Relaxed structures: NaOH

Biaxial strain was applied to NaOH in the (001) plane. Positive strain is tensile. Indices refer to the conventional cell of the ordered crystal (Cmcm). The atoms and the rest of the lattice relaxed, so that the only stress is the imposed one.

NaOH (Cmcm), unstable to distortion according to a learned potential, relaxed in r2SCAN (GPAW) (doubtful):
{"group": "Cmcm", "cell": {"a": 3.392, "b": 11.026, "c": 3.379}, "sites": [["H", "4c", 0, 0.0438, 0.75], ["Na", "4c", 0, 0.3397, 0.75], ["O", "4c", 0, 0.1313, 0.75]]}

NaOH (Cmcm), +1.5% biaxial strain in the (001) plane, relaxed in r2SCAN (VASP) (doubtful):
{"group": "Cmcm", "cell": {"a": 3.42, "b": 11.118, "c": 3.346}, "sites": [["H", "4c", 0, 0.0458, 0.75], ["Na", "4c", 0, 0.3376, 0.75], ["O", "4c", 0, 0.1327, 0.75]]}

NaOH (Cmcm), +1.5% biaxial strain in the (001) plane, relaxed in PBEsol (GPAW):
{"group": "Cmcm", "cell": {"a": 3.46, "b": 11.031, "c": 3.357}, "sites": [["H", "4c", 0, 0.0418, 0.75], ["Na", "4c", 0, 0.3398, 0.75], ["O", "4c", 0, 0.1303, 0.75]]}

NaOH (Cmcm), +3% biaxial strain in the (001) plane, relaxed in r2SCAN (VASP) (doubtful):
{"group": "Cmcm", "cell": {"a": 3.471, "b": 11.283, "c": 3.331}, "sites": [["H", "4c", 0, 0.0487, 0.75], ["Na", "4c", 0, 0.3372, 0.75], ["O", "4c", 0, 0.1343, 0.75]]}

NaOH (Cmcm), +3% biaxial strain in the (001) plane, relaxed in PBEsol (GPAW):
{"group": "Cmcm", "cell": {"a": 3.511, "b": 11.194, "c": 3.343}, "sites": [["H", "4c", 0, 0.0447, 0.75], ["Na", "4c", 0, 0.3387, 0.75], ["O", "4c", 0, 0.1319, 0.75]]}

NaOH (Cmcm), +4.5% biaxial strain in the (001) plane, relaxed in r2SCAN (VASP) (doubtful):
{"group": "Cmcm", "cell": {"a": 3.521, "b": 11.447, "c": 3.319}, "sites": [["H", "4c", 0, 0.0516, 0.75], ["Na", "4c", 0, 0.3358, 0.75], ["O", "4c", 0, 0.136, 0.75]]}

NaOH (Cmcm), +4.5% biaxial strain in the (001) plane, relaxed in PBEsol (GPAW):
{"group": "Cmcm", "cell": {"a": 3.562, "b": 11.357, "c": 3.331}, "sites": [["H", "4c", 0, 0.0477, 0.75], ["Na", "4c", 0, 0.3375, 0.75], ["O", "4c", 0, 0.1336, 0.75]]}

NaOH (Cmcm), +4.5% biaxial strain in the (001) plane, other dimensions held, relaxed in r2SCAN (VASP) (doubtful):
{"group": "Cmcm", "cell": {"a": 3.521, "b": 11.447, "c": 3.364}, "sites": [["H", "4c", 0, 0.0518, 0.75], ["Na", "4c", 0, 0.3354, 0.75], ["O", "4c", 0, 0.1362, 0.75]]}

NaOH (Cmcm), +4.5% biaxial strain in the (001) plane, other dimensions held, relaxed in PBEsol (GPAW):
{"group": "Cmcm", "cell": {"a": 3.562, "b": 11.357, "c": 3.374}, "sites": [["H", "4c", 0, 0.0479, 0.75], ["Na", "4c", 0, 0.3373, 0.75], ["O", "4c", 0, 0.1339, 0.75]]}
